Relaxed structures: Sr2MnO4

Films of Sr2MnO4 with (001) faces were cut to different thicknesses. Each has the bulk's composition, and bare surfaces. The in-plane lattice was held at the bulk's, and all atoms relaxed.

Sr2MnO4 (I4/mmm), spin-polarized, not the ground state, relaxed in PBE (VASP):
{"group": "I4/mmm", "cell": {"a": 3.836, "c": 12.552}, "sites": [["Mn", "2a", 0, 0, 0], ["O", "4c", 0, 0.5, 0], ["O", "4e", 0, 0, 0.1553], ["Sr", "4e", 0, 0, 0.3564]]}

The (001) surface of Sr2MnO4 (I4/mmm), 6.3 Å film, spin-polarized, not the ground state, relaxed in PBE (VASP):
7
Lattice="3.8362 0 0 0 3.8362 0 0 0 16.8934" pbc="T T F"
O 1.918 1.918 6.504
Sr 0 0 6.658
O 1.918 0 8.447
O 0 1.918 8.447
Mn 1.918 1.918 8.447
Sr 0 0 10.236
O 1.918 1.918 10.389

The (001) surface of Sr2MnO4 (I4/mmm), 12.5 Å film, spin-polarized, not the ground state, relaxed in PBE (VASP):
14
Lattice="3.8362 0 0 0 3.8362 0 0 0 23.1573" pbc="T T F"
O 1.918 1.918 6.492
Sr 0 0 6.657
O 1.918 0 8.421
O 0 1.918 8.421
Mn 1.918 1.918 8.417
Sr 0 0 10.25
O 1.918 1.918 10.387
O 0 0 12.77
Sr 1.918 1.918 12.907
Mn 0 0 14.741
O 1.918 0 14.737
O 0 1.918 14.737
Sr 1.918 1.918 16.5
O 0 0 16.665

The (001) surface of Sr2MnO4 (I4/mmm), 18.8 Å film, spin-polarized, not the ground state, relaxed in PBE (VASP):
21
Lattice="3.8362 0 0 0 3.8362 0 0 0 29.4212" pbc="T T F"
O 1.918 1.918 6.484
Sr 0 0 6.648
O 1.918 0 8.412
O 0 1.918 8.412
Mn 1.918 1.918 8.409
Sr 0 0 10.241
O 1.918 1.918 10.379
O 0 0 12.761
Sr 1.918 1.918 12.906
Mn 0 0 14.711
O 1.918 0 14.711
O 0 1.918 14.711
Sr 1.918 1.918 16.515
O 0 0 16.661
O 1.918 1.918 19.043
Sr 0 0 19.181
O 1.918 0 21.009
O 0 1.918 21.009
Mn 1.918 1.918 21.012
Sr 0 0 22.773
O 1.918 1.918 22.937
